Orthorhombic AlGaO2Cl2 from first principles

This crystal was derived from InOCl (Pmmn) by replacing 50% of the In by Al in an ordered pattern, then replacing In by Ga.

HSE06+D3: hybrid DFT (VASP), gave the structure
r2SCAN+D3(BJ): meta-GGA DFT (our DFT code), relaxed for itself
r2SCAN+D3(BJ)+SOC: meta-GGA DFT (VASP), at the HSE06+D3 geometry

Computing times, on virtual CPUs of a shared AMD EPYC server
Method | k-points | One run
HSE06+D3 (VASP) | 5×4×2 | not given
r2SCAN+D3(BJ) (our DFT code) | 8×7×3 | 35 s on 1 CPU
r2SCAN+rVV10 (VASP) | 8×7×3 | not given
r2SCAN+D3(BJ)+SOC (VASP) | 8×7×3 | not given
DD-RSH-CAM (our DFT code) | 4×4×2 | 50 s on 1 CPU
RPA@r2SCAN (VASP) | n/a | not given
HSE06+BSE (VASP) | 8×7×4 | not given
One run is the wall time to compute the 6-atom cell from scratch, at fixed geometry with those k-points, plus any analysis of its bands, orbitals and charges, which differs between methods. One run of DD-RSH-CAM (our DFT code) leaves out the run for its permittivity. Semilocal runs correct the energies, forces and stresses of HSE06+D3 (VASP) for a coarse k-mesh, and a single run's time leaves them out. The time of a method with +BSE in its name includes its semilocal bands and screening, but not the run whose gap it borrows. The RPA's time for a cell covers about twenty starts of its program, on the primitive cell and several k-meshes, which count as one run.

HSE06+D3 (VASP): In tests on layered crystals, this functional mostly had a layer's own lattice within 1%, but put the layers 2 to 3% too far apart. The HSE06+D3 k-mesh is coarse, which can put its gap about 0.05 eV off.

data_AlGaO2Cl2
_symmetry_space_group_name_H-M 'Pmm2'
_symmetry_Int_Tables_number 25
_cell_length_a 3.191
_cell_length_b 3.667
_cell_length_c 8.048
_cell_angle_alpha 90
_cell_angle_beta 90
_cell_angle_gamma 90
loop_
_atom_site_label
_atom_site_fract_x
_atom_site_fract_y
_atom_site_fract_z
O1 0 0.5 0.0539
O2 0.5 0 0.9576
Cl1 0 0.5 0.6806
Cl2 0.5 0 0.3122
Al1 0 0 0.1055
Ga1 0.5 0.5 0.8902

Al has 2 Cl at 2.30 and 4 O at 1.88 to 1.99 Å; Ga has 2 Cl at 2.32 and 4 O at 1.91 to 2.07 Å.

At 0 K, HSE06+D3 finds no imaginary vibration at the zone centre. The RPA's numerical error is about 5 meV per atom in a crystal with a clear gap and 15 in one without (40 in a magnetic metal), or at times three times that, so it doesn't resolve smaller differences. In RPA@r2SCAN (VASP), at the HSE06+D3 geometry, this crystal's formation energy from the elements is −2.220 eV/atom.

Property | HSE06+D3 | r2SCAN+D3(BJ) | r2SCAN+D3(BJ)+SOC
Band gap (eV) | 5.94 | 5.03 | 5.04
Formation energy (eV/atom) | n/a | −2.215 | n/a
Volume per atom (Å³) | 15.69 | 15.32 | n/a
Harmonic-mean electron mass (m_e) | n/a | 0.438 | n/a
Highest TO phonon at Γ (cm⁻¹) | 778 | 782 | n/a

In HSE06+D3 the gap is indirect. The hybrid DD-RSH-CAM in our DFT code disagrees on the band gap, giving 7.61 eV. Excitons were added by the Bethe-Salpeter equation (HSE06+BSE, in VASP), on r2SCAN bands moved rigidly to the gap of HSE06+D3. In tests, such excitons' binding energies lay 10 to 90% above those of published calculations. The ions are held still. In a polar crystal their screening weakens the real binding, at times severalfold if it is well under 1 eV. The equation's k-mesh and limited bands can put its refractive index 5% off, or 10% near the absorption edge. HSE06's gap is often 1 to 3 eV too narrow in a wide-gap crystal, and about 1 eV in a thin film, which puts the excitons too low by as much, and an index up to 15% too high. In HSE06+BSE, the lowest direct exciton's binding energy is 0.95 eV and the mean refractive index at 589 nm is 1.90. The binding energy counts from the smallest direct gap, and that exciton is dark or weak. The cohesive energies that follow leave out zero-point motion and spin-orbit coupling. Auxiliary-field quantum Monte Carlo (AFQMC, in our DFT code with VASP) gives a cohesive energy of 4.66 ± 0.09 eV/atom at the HSE06+D3 geometry, while PBEsol gives 4.81, r2SCAN gives 4.61, Hartree-Fock gives 3.09 and the RPA on Hartree-Fock's orbitals gives 4.34.